Relaxed structures: CoCuAl

In CoCuAl, every Co atom was replaced by Ni or Pt. Each began in the structure of CoCuAl, and the atoms and the lattice relaxed within its symmetry.

PtCuAl (P3m1), held on the lattice of CoCuAl, relaxed in PBEsol (VASP):
{"group": "P3m1", "cell": {"a": 2.63, "c": 5.991}, "sites": [["Al", "1b", "1/3", "2/3", 0.3252], ["Cu", "1a", 0, 0, 0.0131], ["Pt", "1c", "2/3", "1/3", 0.6616]]}

PtCuAl (P3m1), held on the lattice of CoCuAl, relaxed in PBE (Quantum ESPRESSO):
{"group": "P3m1", "cell": {"a": 2.658, "c": 6.096}, "sites": [["Al", "1b", "1/3", "2/3", 0.3262], ["Cu", "1a", 0, 0, 0.0136], ["Pt", "1c", "2/3", "1/3", 0.6602]]}
